Relaxed structures: HCrO2

The crystal structure of HCrO2 was changed from Cmcm to Pmn21, I4/m or Pnma. The composition was held, and the atoms and the lattice relaxed within each structure's symmetry.

HCrO2 (Cmcm), spin-polarized, unstable to distortion according to a learned potential, relaxed in r2SCAN (VASP):
{"group": "Cmcm", "cell": {"a": 2.995, "b": 11.532, "c": 3.898}, "sites": [["Cr", "4c", 0, 0.3242, 0.25], ["H", "4a", 0, 0, 0], ["O", "4c", 0, 0.0622, 0.75], ["O", "4c", 0, 0.2928, 0.75]]}

HCrO2 (Cmcm), spin-polarized, unstable to distortion according to a learned potential, relaxed in LDA (VASP):
{"group": "Cmcm", "cell": {"a": 2.952, "b": 11.473, "c": 3.831}, "sites": [["Cr", "4c", 0, 0.3236, 0.25], ["H", "4a", 0, 0, 0], ["O", "4c", 0, 0.0642, 0.75], ["O", "4c", 0, 0.2918, 0.75]]}

HCrO2 (Pmn21), spin-polarized, not the ground state, relaxed in r2SCAN (VASP):
{"group": "Pmn2_1", "cell": {"a": 2.98, "b": 4.322, "c": 4.865}, "sites": [["Cr", "2a", 0, 0.7353, 0.0121], ["H", "2a", 0, 0.7958, 0.4938], ["O", "2a", 0, 0.5116, 0.6591], ["O", "2a", 0, 0.9893, 0.3668]]}

HCrO2 (Pmn21), spin-polarized, not the ground state, relaxed in LDA (VASP):
{"group": "Pmn2_1", "cell": {"a": 2.928, "b": 4.221, "c": 4.781}, "sites": [["Cr", "2a", 0, 0.747, 0.0088], ["H", "2a", 0, 0.7588, 0.5052], ["O", "2a", 0, 0.5151, 0.6526], ["O", "2a", 0, 0.9851, 0.3652]]}

HCrO2 (I4/m), spin-polarized, relaxed in r2SCAN (VASP):
{"group": "I4/m", "cell": {"a": 10.282, "c": 2.999}, "sites": [["Cr", "8h", 0.1474, 0.3471, 0.5], ["H", "8h", 0.0777, 0.1558, 0], ["O", "8h", 0.0372, 0.6691, 0.5], ["O", "8h", 0.1554, 0.2083, 0]]}

HCrO2 (I4/m), spin-polarized, relaxed in LDA (VASP):
{"group": "I4/m", "cell": {"a": 10.025, "c": 2.929}, "sites": [["Cr", "8h", 0.1462, 0.3443, 0.5], ["H", "8h", 0.0844, 0.1374, 0], ["O", "8h", 0.0389, 0.6687, 0.5], ["O", "8h", 0.1562, 0.2051, 0]]}

HCrO2 (Pnma), spin-polarized, relaxed in r2SCAN (VASP):
{"group": "Pnma", "cell": {"a": 9.811, "b": 2.988, "c": 4.443}, "sites": [["Cr", "4c", 0.1392, 0.75, 0.5464], ["H", "4c", 0.0956, 0.25, 0.0829], ["O", "4c", 0.057, 0.25, 0.2953], ["O", "4c", 0.1936, 0.25, 0.8067]]}

HCrO2 (Pnma), spin-polarized, relaxed in LDA (VASP):
{"group": "Pnma", "cell": {"a": 9.614, "b": 2.939, "c": 4.343}, "sites": [["Cr", "4c", 0.1366, 0.75, 0.5474], ["H", "4c", 0.1033, 0.25, 0.0655], ["O", "4c", 0.0579, 0.25, 0.2937], ["O", "4c", 0.1914, 0.25, 0.8144]]}
